Relaxed structures: AuAlSe2

Sheets with different numbers of (010) layers were taken from layered AuAlSe2, stacked as in the bulk. Indices refer to the conventional cell of the ordered crystal (Pmn21). Each sheet stands free in vacuum, and its atoms and in-plane lattice relaxed.

A sheet of AuAlSe2 (Pmn21), 1 layer, relaxed in PBE+D3(BJ) (GPAW):
4
Lattice="3.8957 0 0 0 4.3364 0 0 0 16.2444" pbc="T T F"
Se 1.948 1.085 6.462
Al 0 1.028 7.97
Au 1.948 2.718 8.452
Se 0 3.841 9.783

A sheet of AuAlSe2 (Pmn21), 2 layers, relaxed in PBE+D3(BJ) (GPAW):
8
Lattice="3.9102 0 0 0 4.3575 0 0 0 21.7252" pbc="T T F"
Se 1.955 1.084 6.415
Al 0 1.051 7.918
Au 1.955 2.731 8.397
Se 0 3.85 9.707
Se 1.955 1.671 12.018
Au 0 0.552 13.329
Al 1.955 3.23 13.807
Se 0 3.263 15.31

A sheet of AuAlSe2 (Pmn21), 3 layers, relaxed in PBE+D3(BJ) (GPAW):
12
Lattice="3.9136 0 0 0 4.3644 0 0 0 27.0651" pbc="T T F"
Se 1.957 1.086 6.416
Al 0 1.055 7.918
Au 1.957 2.734 8.396
Se 0 3.855 9.702
Se 1.957 1.674 11.972
Au 0 0.579 13.308
Al 1.957 3.268 13.73
Se 0 3.224 15.236
Se 1.957 1.044 17.363
Al 0 1.063 18.869
Au 1.957 2.748 19.301
Se 0 3.855 20.642
